Relaxed structures: WO3

The amount of Er in WO3 was varied, by putting it in place of one W atom in cells of 64, 32 and 16 atoms. In each cell the atoms and the lattice relaxed.

WO3 (P4/nmm), relaxed in PBEsol:
{"group": "P4/nmm", "origin": 2, "cell": {"a": 5.315, "c": 3.932}, "sites": [["O", "2c", 0.25, 0.25, 0.4894], ["O", "4d", 0, 0, 0], ["W", "2c", 0.25, 0.25, 0.9356]]}

Er substituting for W in WO3 (P4/nmm), 12.5% Er, spin-polarized, relaxed in PBEsol:
{"group": "I4mm", "cell": {"a": 10.779, "c": 7.962}, "sites": [["Er", "2a", 0, 0, 0.7743], ["O", "2a", 0, 0, 0.0289], ["O", "2a", 0, 0, 0.5017], ["O", "4b", 0, 0.5, 0.4944], ["O", "8c", 0.124, 0.124, 0.2521], ["O", "8c", 0.1364, 0.1364, 0.7701], ["O", "8c", 0.2452, 0.2452, 0.4959], ["O", "16e", 0.1219, 0.3736, 0.2428], ["W", "2a", 0, 0, 0.2789], ["W", "4b", 0, 0.5, 0.2741], ["W", "8c", 0.2481, 0.2481, 0.2162]]}

Er substituting for W in WO3 (P4/nmm), 25% Er, spin-polarized, relaxed in PBEsol:
{"group": "I4mm", "cell": {"a": 7.724, "c": 8.053}, "sites": [["Er", "2a", 0, 0, 0.741], ["O", "2a", 0, 0, 0.0144], ["O", "2a", 0, 0, 0.4817], ["O", "4b", 0, 0.5, 0.0021], ["O", "8d", 0, 0.2481, 0.2589], ["O", "8d", 0, 0.2691, 0.7299], ["W", "2a", 0, 0, 0.2363], ["W", "4b", 0, 0.5, 0.2835]]}

Er substituting for W in WO3 (P4/nmm), 25% Er, spin-polarized, relaxed in r2SCAN:
{"group": "I4mm", "cell": {"a": 7.695, "c": 8.188}, "sites": [["Er", "2a", 0, 0, 0.749], ["O", "2a", 0, 0, 0.015], ["O", "2a", 0, 0, 0.4808], ["O", "4b", 0, 0.5, 0.4982], ["O", "8d", 0, 0.2464, 0.2605], ["O", "8d", 0, 0.2699, 0.7282], ["W", "2a", 0, 0, 0.2319], ["W", "4b", 0, 0.5, 0.2858]]}
